Relaxed structures: NbIr2Cu

Films of NbIr2Cu with (100) faces were cut to different thicknesses. Each has the bulk's composition, and bare surfaces. Indices refer to the conventional cell of the ordered crystal (I4/mmm). On the tetragonal axes of the simpler crystal in which Cu and Nb aren't told apart, (100) is of the type {110}. The in-plane lattice was held at the bulk's, and all atoms relaxed.

The (100) surface of NbIr2Cu (I4/mmm), 3.9 Å film, relaxed in r2SCAN:
8
Lattice="7.294 0 0 0 3.9823 0 0 0 14.9697" pbc="T T F"
Cu 0 1.991 6.404
Ir 1.934 0 6.522
Ir 5.36 0 6.522
Nb 3.647 1.991 6.727
Nb 0 0 8.243
Ir 1.713 1.991 8.448
Ir 5.581 1.991 8.448
Cu 3.647 0 8.566

The (100) surface of NbIr2Cu (I4/mmm), 3.9 Å film, relaxed in PBEsol:
8
Lattice="7.3383 0 0 0 3.9395 0 0 0 14.9697" pbc="T T F"
Cu 0 1.97 6.434
Ir 1.929 0 6.538
Ir 5.41 0 6.538
Nb 3.669 1.97 6.714
Nb 0 0 8.256
Ir 1.74 1.97 8.431
Ir 5.598 1.97 8.431
Cu 3.669 0 8.535

The (100) surface of NbIr2Cu (I4/mmm), 5.9 Å film, relaxed in r2SCAN:
12
Lattice="7.294 0 0 0 3.9823 0 0 0 16.9395" pbc="T T F"
Cu 0 1.991 6.398
Ir 1.803 0 6.587
Ir 5.491 0 6.587
Nb 3.647 1.991 6.55
Nb 0 0 8.47
Cu 3.647 0 8.47
Ir 1.882 1.991 8.47
Ir 5.412 1.991 8.47
Ir 1.803 0 10.353
Ir 5.491 0 10.353
Nb 3.647 1.991 10.389
Cu 0 1.991 10.541

The (100) surface of NbIr2Cu (I4/mmm), 5.9 Å film, relaxed in PBEsol:
12
Lattice="7.3383 0 0 0 3.9395 0 0 0 16.9395" pbc="T T F"
Cu 0 1.97 6.451
Ir 1.817 0 6.608
Ir 5.521 0 6.608
Nb 3.669 1.97 6.554
Nb 0 0 8.47
Cu 3.669 0 8.47
Ir 1.906 1.97 8.47
Ir 5.433 1.97 8.47
Ir 1.817 0 10.332
Ir 5.521 0 10.332
Nb 3.669 1.97 10.386
Cu 0 1.97 10.488

The (100) surface of NbIr2Cu (I4/mmm), 7.9 Å film, relaxed in r2SCAN:
16
Lattice="7.294 0 0 0 3.9823 0 0 0 18.9092" pbc="T T F"
Cu 0 1.991 6.41
Ir 1.813 0 6.571
Ir 5.481 0 6.571
Nb 3.647 1.991 6.56
Nb 0 0 8.457
Cu 3.647 0 8.455
Ir 1.849 1.991 8.467
Ir 5.445 1.991 8.467
Ir 1.798 0 10.442
Ir 5.496 0 10.442
Cu 0 1.991 10.455
Nb 3.647 1.991 10.453
Nb 0 0 12.349
Ir 1.834 1.991 12.338
Ir 5.46 1.991 12.338
Cu 3.647 0 12.5

The (100) surface of NbIr2Cu (I4/mmm), 7.9 Å film, relaxed in PBEsol:
16
Lattice="7.3383 0 0 0 3.9395 0 0 0 18.9092" pbc="T T F"
Cu 0 1.97 6.476
Ir 1.837 0 6.601
Ir 5.501 0 6.601
Nb 3.669 1.97 6.581
Nb 0 0 8.459
Cu 3.669 0 8.472
Ir 1.868 1.97 8.478
Ir 5.47 1.97 8.478
Ir 1.801 0 10.431
Ir 5.537 0 10.431
Cu 0 1.97 10.437
Nb 3.669 1.97 10.45
Nb 0 0 12.329
Ir 1.832 1.97 12.308
Ir 5.506 1.97 12.308
Cu 3.669 0 12.433
